Relaxed structures: CdZnS2

One point defect at a time was put into CdZnS2: S vacancy (next to 3 Cd and 1 Zn); Cd vacancy. The perfect cell has 36 atoms. Its lattice was held, and the atoms relaxed.

A neutral Cd vacancy in CdZnS2 (P3m1), 36-atom cell, spin-polarized, relaxed in PBE (GPAW):
{"group": "R3m", "cell": {"a": 12.006, "c": 19.849}, "sites": [["Cd", "3a", 0, 0, 0.2768], ["Cd", "3a", 0, 0, 0.943], ["Cd", "18c", 0.0101, 0.3412, 0.277], ["S", "3a", 0, 0, 0.1477], ["S", "3a", 0, 0, 0.4802], ["S", "3a", 0, 0, 0.8156], ["S", "9b", 0.2017, 0.1009, 0.6587], ["S", "9b", 0.2208, 0.4415, 0.9908], ["S", "9b", 0.2219, 0.4438, 0.6599], ["S", "18c", 0.0001, 0.3323, 0.4807], ["Zn", "9b", 0.2156, 0.1078, 0.4442], ["Zn", "9b", 0.2214, 0.1107, 0.776], ["Zn", "9b", 0.2216, 0.4433, 0.7788]]}
